Relaxed structures: CBr2Se4

A uniaxial stress strained CBr2Se4 along [010]. Positive strain is tensile. The atoms and the rest of the lattice relaxed, so that the only stress is the imposed one.

CBr2Se4 (Pna21), relaxed in HSE06+D3 (VASP):
{"group": "Pna2_1", "cell": {"a": 21.272, "b": 4.429, "c": 8.565}, "sites": [["Br", "4a", 0.0102, 0.8818, 0.2471], ["Br", "4a", 0.1729, 0.4594, 0.409], ["C", "4a", 0.1213, 0.4132, 0.7473], ["Se", "4a", 0.0784, 0.2765, 0.5734], ["Se", "4a", 0.0914, 0.3888, 0.9471], ["Se", "4a", 0.1878, 0.6204, 0.0164], ["Se", "4a", 0.1994, 0.5911, 0.7422]]}

CBr2Se4 (Pna21), -1.5% uniaxial strain along [010], relaxed in HSE06+D3 (VASP):
{"group": "Pna2_1", "cell": {"a": 21.404, "b": 4.375, "c": 8.574}, "sites": [["Br", "4a", 0.01, 0.8802, 0.2467], ["Br", "4a", 0.173, 0.4547, 0.4095], ["C", "4a", 0.1213, 0.4108, 0.7473], ["Se", "4a", 0.0785, 0.2753, 0.5732], ["Se", "4a", 0.0914, 0.3874, 0.9466], ["Se", "4a", 0.1877, 0.6162, 0.0165], ["Se", "4a", 0.1994, 0.5866, 0.7427]]}

CBr2Se4 (Pna21), -1.5% uniaxial strain along [010], relaxed in rVV10 (our DFT code) (doubtful: it relaxed to a cell whose proportions differ from the given one's by over 8%):
{"group": "Pna2_1", "cell": {"a": 21.068, "b": 4.093, "c": 8.689}, "sites": [["Br", "4a", 0.0212, 0.8891, 0.2483], ["Br", "4a", 0.1709, 0.4612, 0.4017], ["C", "4a", 0.1187, 0.4161, 0.748], ["Se", "4a", 0.0742, 0.2716, 0.5728], ["Se", "4a", 0.0865, 0.3968, 0.9474], ["Se", "4a", 0.1888, 0.637, 0.0209], ["Se", "4a", 0.2005, 0.5992, 0.7432]]}

CBr2Se4 (Pna21), -1.5% uniaxial strain along [010], relaxed in r2SCAN+D3(BJ) (our DFT code) (doubtful: it relaxed to a cell whose proportions differ from the given one's by over 8%):
{"group": "Pna2_1", "cell": {"a": 20.967, "b": 4.098, "c": 8.696}, "sites": [["Br", "4a", 0.0183, 0.8812, 0.246], ["Br", "4a", 0.1716, 0.4644, 0.4114], ["C", "4a", 0.1186, 0.4188, 0.747], ["Se", "4a", 0.0751, 0.2781, 0.5736], ["Se", "4a", 0.0864, 0.4, 0.9432], ["Se", "4a", 0.1867, 0.6321, 0.0162], ["Se", "4a", 0.1997, 0.5969, 0.7451]]}

CBr2Se4 (Pna21), -0.75% uniaxial strain along [010], relaxed in HSE06+D3 (VASP):
{"group": "Pna2_1", "cell": {"a": 21.337, "b": 4.408, "c": 8.568}, "sites": [["Br", "4a", 0.0099, 0.8822, 0.2468], ["Br", "4a", 0.173, 0.4572, 0.4091], ["C", "4a", 0.1215, 0.4108, 0.7473], ["Se", "4a", 0.0786, 0.2755, 0.5732], ["Se", "4a", 0.0916, 0.3858, 0.9469], ["Se", "4a", 0.1879, 0.6163, 0.0166], ["Se", "4a", 0.1995, 0.588, 0.7425]]}

CBr2Se4 (Pna21), -0.75% uniaxial strain along [010], relaxed in rVV10 (our DFT code) (doubtful: it relaxed to a cell whose proportions differ from the given one's by over 8%):
{"group": "Pna2_1", "cell": {"a": 21.003, "b": 4.124, "c": 8.686}, "sites": [["Br", "4a", 0.0212, 0.8914, 0.2485], ["Br", "4a", 0.1709, 0.4636, 0.4015], ["C", "4a", 0.1187, 0.4161, 0.748], ["Se", "4a", 0.0742, 0.272, 0.5728], ["Se", "4a", 0.0866, 0.3945, 0.9476], ["Se", "4a", 0.189, 0.6367, 0.021], ["Se", "4a", 0.2006, 0.6006, 0.743]]}

CBr2Se4 (Pna21), -0.75% uniaxial strain along [010], relaxed in r2SCAN+D3(BJ) (our DFT code) (doubtful: it relaxed to a cell whose proportions differ from the given one's by over 8%):
{"group": "Pna2_1", "cell": {"a": 20.9, "b": 4.129, "c": 8.704}, "sites": [["Br", "4a", 0.0188, 0.8821, 0.2456], ["Br", "4a", 0.1718, 0.4619, 0.412], ["C", "4a", 0.1184, 0.4171, 0.747], ["Se", "4a", 0.075, 0.2759, 0.5737], ["Se", "4a", 0.0859, 0.3992, 0.9428], ["Se", "4a", 0.1864, 0.631, 0.016], ["Se", "4a", 0.1996, 0.5946, 0.7453]]}

CBr2Se4 (Pna21), +0.75% uniaxial strain along [010], relaxed in HSE06+D3 (VASP):
{"group": "Pna2_1", "cell": {"a": 21.199, "b": 4.475, "c": 8.554}, "sites": [["Br", "4a", 0.0095, 0.8857, 0.2473], ["Br", "4a", 0.1731, 0.465, 0.4082], ["C", "4a", 0.1216, 0.4149, 0.7474], ["Se", "4a", 0.0788, 0.2777, 0.5733], ["Se", "4a", 0.0919, 0.3875, 0.9475], ["Se", "4a", 0.188, 0.623, 0.0166], ["Se", "4a", 0.1995, 0.596, 0.742]]}

CBr2Se4 (Pna21), +0.75% uniaxial strain along [010], relaxed in rVV10 (our DFT code) (doubtful: it relaxed to a cell whose proportions differ from the given one's by over 8%):
{"group": "Pna2_1", "cell": {"a": 20.874, "b": 4.186, "c": 8.677}, "sites": [["Br", "4a", 0.021, 0.8955, 0.2488], ["Br", "4a", 0.1709, 0.4704, 0.4009], ["C", "4a", 0.1188, 0.4187, 0.7481], ["Se", "4a", 0.0742, 0.2739, 0.5729], ["Se", "4a", 0.0869, 0.3939, 0.9482], ["Se", "4a", 0.1892, 0.6405, 0.0209], ["Se", "4a", 0.2006, 0.6065, 0.7426]]}

CBr2Se4 (Pna21), +0.75% uniaxial strain along [010], relaxed in r2SCAN+D3(BJ) (our DFT code) (doubtful: it relaxed to a cell whose proportions differ from the given one's by over 8%):
{"group": "Pna2_1", "cell": {"a": 20.822, "b": 4.191, "c": 8.683}, "sites": [["Br", "4a", 0.0183, 0.8845, 0.2464], ["Br", "4a", 0.1718, 0.4663, 0.4107], ["C", "4a", 0.1186, 0.4194, 0.7471], ["Se", "4a", 0.0751, 0.2774, 0.5738], ["Se", "4a", 0.0864, 0.3994, 0.9437], ["Se", "4a", 0.1867, 0.6347, 0.0161], ["Se", "4a", 0.1997, 0.5997, 0.7446]]}

CBr2Se4 (Pna21), +1.5% uniaxial strain along [010], relaxed in HSE06+D3 (VASP):
{"group": "Pna2_1", "cell": {"a": 21.12, "b": 4.508, "c": 8.548}, "sites": [["Br", "4a", 0.0092, 0.8877, 0.2477], ["Br", "4a", 0.1731, 0.4686, 0.4077], ["C", "4a", 0.1217, 0.4166, 0.7475], ["Se", "4a", 0.0788, 0.2785, 0.5734], ["Se", "4a", 0.0921, 0.388, 0.9479], ["Se", "4a", 0.1882, 0.626, 0.0165], ["Se", "4a", 0.1995, 0.5999, 0.7417]]}

CBr2Se4 (Pna21), +1.5% uniaxial strain along [010], relaxed in rVV10 (our DFT code) (doubtful: it relaxed to a cell whose proportions differ from the given one's by over 8%):
{"group": "Pna2_1", "cell": {"a": 20.808, "b": 4.217, "c": 8.672}, "sites": [["Br", "4a", 0.0208, 0.8977, 0.249], ["Br", "4a", 0.1709, 0.4737, 0.4006], ["C", "4a", 0.1189, 0.42, 0.7482], ["Se", "4a", 0.0743, 0.2748, 0.5729], ["Se", "4a", 0.087, 0.3935, 0.9484], ["Se", "4a", 0.1893, 0.6424, 0.0209], ["Se", "4a", 0.2006, 0.6095, 0.7424]]}

CBr2Se4 (Pna21), +1.5% uniaxial strain along [010], relaxed in r2SCAN+D3(BJ) (our DFT code) (doubtful: it relaxed to a cell whose proportions differ from the given one's by over 8%):
{"group": "Pna2_1", "cell": {"a": 20.781, "b": 4.223, "c": 8.673}, "sites": [["Br", "4a", 0.0181, 0.8857, 0.2468], ["Br", "4a", 0.1717, 0.4685, 0.4101], ["C", "4a", 0.1187, 0.4206, 0.7472], ["Se", "4a", 0.0752, 0.2781, 0.5738], ["Se", "4a", 0.0867, 0.3996, 0.9442], ["Se", "4a", 0.1869, 0.6367, 0.0161], ["Se", "4a", 0.1997, 0.6023, 0.7442]]}

CBr2Se4 (Pna21), +1.5% uniaxial strain along [010], other dimensions held, relaxed in HSE06+D3 (VASP):
{"group": "Pna2_1", "cell": {"a": 21.269, "b": 4.508, "c": 8.567}, "sites": [["Br", "4a", 0.0088, 0.8848, 0.2484], ["Br", "4a", 0.173, 0.461, 0.4083], ["C", "4a", 0.1218, 0.4135, 0.7474], ["Se", "4a", 0.079, 0.2762, 0.5741], ["Se", "4a", 0.0925, 0.3874, 0.9476], ["Se", "4a", 0.1884, 0.6215, 0.0155], ["Se", "4a", 0.1994, 0.5933, 0.7412]]}

CBr2Se4 (Pna21), +1.5% uniaxial strain along [010], other dimensions held, relaxed in rVV10 (our DFT code) (doubtful: it relaxed to a cell whose proportions differ from the given one's by over 8%):
{"group": "Pna2_1", "cell": {"a": 20.951, "b": 4.217, "c": 8.676}, "sites": [["Br", "4a", 0.0206, 0.8932, 0.2498], ["Br", "4a", 0.1708, 0.4636, 0.4003], ["C", "4a", 0.1189, 0.4176, 0.7483], ["Se", "4a", 0.0743, 0.2722, 0.5736], ["Se", "4a", 0.0872, 0.3957, 0.9486], ["Se", "4a", 0.1894, 0.6402, 0.0201], ["Se", "4a", 0.2004, 0.6035, 0.7418]]}

CBr2Se4 (Pna21), +1.5% uniaxial strain along [010], other dimensions held, relaxed in r2SCAN+D3(BJ) (our DFT code) (doubtful: it relaxed to a cell whose proportions differ from the given one's by over 8%):
{"group": "Pna2_1", "cell": {"a": 20.868, "b": 4.223, "c": 8.689}, "sites": [["Br", "4a", 0.0177, 0.8837, 0.2465], ["Br", "4a", 0.1718, 0.467, 0.4109], ["C", "4a", 0.1188, 0.42, 0.7471], ["Se", "4a", 0.0754, 0.2786, 0.5739], ["Se", "4a", 0.0868, 0.3996, 0.9437], ["Se", "4a", 0.1868, 0.6348, 0.0158], ["Se", "4a", 0.1996, 0.6002, 0.7444]]}
